Relaxed structures: CoIn2GeO6

In CoIn2GeO6, every Ge atom was replaced by Si, Ti or Pb. Each began in the structure of CoIn2GeO6, and the atoms and the lattice relaxed within its symmetry.

CoIn2GeO6 (R3), spin-polarized, relaxed in PBEsol (VASP):
{"group": "R3", "cell": {"a": 5.268, "c": 13.812}, "sites": [["Co", "3a", 0, 0, 0.0011], ["Ge", "3a", 0, 0, 0.5102], ["In", "3a", 0, 0, 0.2205], ["In", "3a", 0, 0, 0.7245], ["O", "9b", 0.0274, 0.7281, 0.6027], ["O", "9b", 0.0483, 0.3349, 0.1086]]}

CoIn2SiO6 (R3), spin-polarized, relaxed in PBEsol (VASP):
{"group": "R3", "cell": {"a": 5.185, "c": 13.505}, "sites": [["Co", "3a", 0, 0, 0.0015], ["In", "3a", 0, 0, 0.2226], ["In", "3a", 0, 0, 0.7287], ["O", "9b", 0.033, 0.7403, 0.5987], ["O", "9b", 0.0651, 0.3522, 0.1097], ["Si", "3a", 0, 0, 0.5123]]}

CoIn2PbO6 (R3), spin-polarized, relaxed in PBEsol (VASP):
{"group": "R3", "cell": {"a": 5.469, "c": 14.453}, "sites": [["Co", "3a", 0, 0, 0.9938], ["In", "3a", 0, 0, 0.2866], ["In", "3a", 0, 0, 0.7792], ["O", "9b", 0.007, 0.2838, 0.8949], ["O", "9b", 0.0325, 0.6893, 0.0545], ["Pb", "3a", 0, 0, 0.5021]]}

CoIn2SiO6 (R3), held on the lattice of CoIn2GeO6, spin-polarized, relaxed in r2SCAN (VASP):
{"group": "R3", "cell": {"a": 5.275, "c": 13.878}, "sites": [["Co", "3a", 0, 0, 0.9937], ["In", "3a", 0, 0, 0.2165], ["In", "3a", 0, 0, 0.7263], ["O", "9b", 0.0235, 0.737, 0.5999], ["O", "9b", 0.0615, 0.3577, 0.1136], ["Si", "3a", 0, 0, 0.5134]]}

CoIn2SiO6 (R3), held on the lattice of CoIn2GeO6, spin-polarized, relaxed in PBEsol (VASP):
{"group": "R3", "cell": {"a": 5.269, "c": 13.817}, "sites": [["Co", "3a", 0, 0, 0.995], ["In", "3a", 0, 0, 0.2173], ["In", "3a", 0, 0, 0.7269], ["O", "9b", 0.0264, 0.7375, 0.6], ["O", "9b", 0.0619, 0.3556, 0.1126], ["Si", "3a", 0, 0, 0.5132]]}
